Relaxed structures: VPd3

Biaxial strain was applied to VPd3 in the (111) plane. Positive strain is tensile. The atoms and the rest of the lattice relaxed, so that the only stress is the imposed one.

VPd3 (Pm-3m), +0.8% biaxial strain in the (111) plane, spin-polarized, not the ground state, relaxed in r2SCAN (our DFT code):
{"group": "R-3m", "cell": {"a": 5.526, "c": 6.684}, "sites": [["Pd", "9e", 0, 0.5, 0], ["V", "3a", 0, 0, 0]]}

VPd3 (Pm-3m), +0.8% biaxial strain in the (111) plane, spin-polarized, not the ground state, relaxed in PBEsol (our DFT code):
{"group": "R-3m", "cell": {"a": 5.471, "c": 6.612}, "sites": [["Pd", "9e", 0, 0.5, 0], ["V", "3a", 0, 0, 0]]}

VPd3 (Pm-3m), +0.8% biaxial strain in the (111) plane, spin-polarized, not the ground state, relaxed in optB88-vdW (VASP):
{"group": "R-3m", "cell": {"a": 5.548, "c": 6.703}, "sites": [["Pd", "9e", 0, 0.5, 0], ["V", "3a", 0, 0, 0]]}

VPd3 (Pm-3m), +0.8% biaxial strain in the (111) plane, spin-polarized, not the ground state, relaxed in SCAN+rVV10 (VASP):
{"group": "R-3m", "cell": {"a": 5.485, "c": 6.628}, "sites": [["Pd", "9e", 0, 0.5, 0], ["V", "3a", 0, 0, 0]]}

VPd3 (Pm-3m), +0.8% biaxial strain in the (111) plane, spin-polarized, not the ground state, relaxed in HSE06 (our DFT code):
{"group": "R-3m", "cell": {"a": 5.575, "c": 6.71}, "sites": [["Pd", "9e", 0, 0.5, 0], ["V", "3a", 0, 0, 0]]}

VPd3 (Pm-3m), +1.6% biaxial strain in the (111) plane, spin-polarized, not the ground state, relaxed in r2SCAN (our DFT code):
{"group": "R-3m", "cell": {"a": 5.57, "c": 6.656}, "sites": [["Pd", "9e", 0, 0.5, 0], ["V", "3a", 0, 0, 0]]}

VPd3 (Pm-3m), +1.6% biaxial strain in the (111) plane, spin-polarized, not the ground state, relaxed in PBEsol (our DFT code):
{"group": "R-3m", "cell": {"a": 5.514, "c": 6.578}, "sites": [["Pd", "9e", 0, 0.5, 0], ["V", "3a", 0, 0, 0]]}

VPd3 (Pm-3m), +1.6% biaxial strain in the (111) plane, spin-polarized, not the ground state, relaxed in optB88-vdW (VASP):
{"group": "R-3m", "cell": {"a": 5.592, "c": 6.666}, "sites": [["Pd", "9e", 0, 0.5, 0], ["V", "3a", 0, 0, 0]]}

VPd3 (Pm-3m), +1.6% biaxial strain in the (111) plane, spin-polarized, not the ground state, relaxed in SCAN+rVV10 (VASP):
{"group": "R-3m", "cell": {"a": 5.528, "c": 6.593}, "sites": [["Pd", "9e", 0, 0.5, 0], ["V", "3a", 0, 0, 0]]}

VPd3 (Pm-3m), +1.6% biaxial strain in the (111) plane, spin-polarized, not the ground state, relaxed in HSE06 (our DFT code):
{"group": "R-3m", "cell": {"a": 5.619, "c": 6.677}, "sites": [["Pd", "9e", 0, 0.5, 0], ["V", "3a", 0, 0, 0]]}

VPd3 (Pm-3m), +2.4% biaxial strain in the (111) plane, spin-polarized, not the ground state, relaxed in r2SCAN (our DFT code) (doubtful):
{"group": "R-3m", "cell": {"a": 5.614, "c": 6.628}, "sites": [["Pd", "9e", 0, 0.5, 0], ["V", "3a", 0, 0, 0]]}

VPd3 (Pm-3m), +2.4% biaxial strain in the (111) plane, spin-polarized, not the ground state, relaxed in PBEsol (our DFT code):
{"group": "R-3m", "cell": {"a": 5.558, "c": 6.543}, "sites": [["Pd", "9e", 0, 0.5, 0], ["V", "3a", 0, 0, 0]]}

VPd3 (Pm-3m), +2.4% biaxial strain in the (111) plane, spin-polarized, not the ground state, relaxed in optB88-vdW (VASP):
{"group": "R-3m", "cell": {"a": 5.636, "c": 6.63}, "sites": [["Pd", "9e", 0, 0.5, 0], ["V", "3a", 0, 0, 0]]}

VPd3 (Pm-3m), +2.4% biaxial strain in the (111) plane, spin-polarized, not the ground state, relaxed in SCAN+rVV10 (VASP):
{"group": "R-3m", "cell": {"a": 5.572, "c": 6.559}, "sites": [["Pd", "9e", 0, 0.5, 0], ["V", "3a", 0, 0, 0]]}

VPd3 (Pm-3m), +2.4% biaxial strain in the (111) plane, spin-polarized, not the ground state, relaxed in HSE06 (our DFT code):
{"group": "R-3m", "cell": {"a": 5.663, "c": 6.644}, "sites": [["Pd", "9e", 0, 0.5, 0], ["V", "3a", 0, 0, 0]]}

VPd3 (Pm-3m), +2.4% biaxial strain in the (111) plane, other dimensions held, spin-polarized, not the ground state, relaxed in r2SCAN (our DFT code):
{"group": "R-3m", "cell": {"a": 5.614, "c": 6.715}, "sites": [["Pd", "9e", 0, 0.5, 0], ["V", "3a", 0, 0, 0]]}

VPd3 (Pm-3m), +2.4% biaxial strain in the (111) plane, other dimensions held, spin-polarized, not the ground state, relaxed in PBEsol (our DFT code):
{"group": "R-3m", "cell": {"a": 5.558, "c": 6.647}, "sites": [["Pd", "9e", 0, 0.5, 0], ["V", "3a", 0, 0, 0]]}

VPd3 (Pm-3m), +2.4% biaxial strain in the (111) plane, other dimensions held, spin-polarized, not the ground state, relaxed in optB88-vdW (VASP):
{"group": "R-3m", "cell": {"a": 5.636, "c": 6.74}, "sites": [["Pd", "9e", 0, 0.5, 0], ["V", "3a", 0, 0, 0]]}

VPd3 (Pm-3m), +2.4% biaxial strain in the (111) plane, other dimensions held, spin-polarized, not the ground state, relaxed in SCAN+rVV10 (VASP):
{"group": "R-3m", "cell": {"a": 5.572, "c": 6.664}, "sites": [["Pd", "9e", 0, 0.5, 0], ["V", "3a", 0, 0, 0]]}

VPd3 (Pm-3m), +2.4% biaxial strain in the (111) plane, other dimensions held, spin-polarized, not the ground state, relaxed in HSE06 (our DFT code):
{"group": "R-3m", "cell": {"a": 5.663, "c": 6.774}, "sites": [["Pd", "9e", 0, 0.5, 0], ["V", "3a", 0, 0, 0]]}
